CrCo2Zn3 (Cmmm)

CrCo2Zn3 was derived from MnCo2Zn3 (Cmmm) by replacing Mn by Cr.

The geometry is from PBEsol (VASP, 500 eV cutoff) under symmetry constraints. Single-point runs followed with r2SCAN (VASP) and BEEF-vdW (VASP). Values from the machine-learned potential PET-OMat-S follow a separate relaxation.

Computing times, on virtual CPUs of a shared Intel Xeon server
Method | k-points | One run
PBEsol (VASP) | 10×10×10 | not given
BEEF-vdW (VASP) | 10×10×10 | not given
r2SCAN (VASP) | 10×10×10 | not given
PET-OMat-S | n/a | under 1 s on 1 CPU
PBEsol+DMFT (w2dynamics) | 10×10×10 | 10 min on 8 CPUs
One run is the wall time to compute the 6-atom cell from scratch, at fixed geometry with those k-points, plus any analysis of its bands, orbitals and charges, which differs between methods. DMFT's k-points and times are for primitive cells, which can have fewer atoms, and one run covers its bands and all the iterations of its loop.

BEEF-vdW is a GGA with nonlocal correlation for dispersion forces, fitted with surface chemistry in mind. The density of states is a broadened average over interpolated bands, and can be 20% or more from the value at the Fermi level itself. The spins were started parallel, and another order may lie lower.

Property | Method and value
Formation energy (eV/atom) | PBEsol gives 0.114, PET-OMat-S gives 0.101
Spin moment per atom (μB) | PBEsol gives 0.80, r2SCAN gives 1.03, BEEF-vdW gives 0.84
Volume per atom (Å³) | PBEsol gives 12.08, PET-OMat-S gives 12.85
Bulk modulus (GPa) | PET-OMat-S gives 115
Density of states at E_F (states/eV per atom) | PBEsol gives 1.00, r2SCAN gives 0.49, BEEF-vdW gives 0.86

It has no band gap in PBEsol, and the states at the Fermi level are mainly Co d and Cr d. Dynamical mean-field theory (PBEsol+DMFT in w2dynamics; U = 7.3 eV and J = 0.88 eV on Co d; U = 4.5 eV and J = 0.7 eV on Cr d) describes the paramagnet at 600 K. Such results depend on U and J. The paramagnet is a bad metal, in which d electrons of Cr scatter too strongly to form quasiparticles, so it has no mass enhancement. It has unscreened d moments of up to 3.3 μB.

At 0 K, PET-OMat-S finds no imaginary vibration in a supercell of 48 atoms. In PBEsol it is unstable against its elements.

The crystal is orthorhombic, Cmmm (No. 65), with a = 3.659 Å, b = 10.741 Å, c = 3.690 Å. Its sites are Cr 2a (0, 0, 0); Co 4i (0, 0.3326, 0); Zn 2c (0, 1/2, 1/2), 4j (0, 0.1697, 1/2).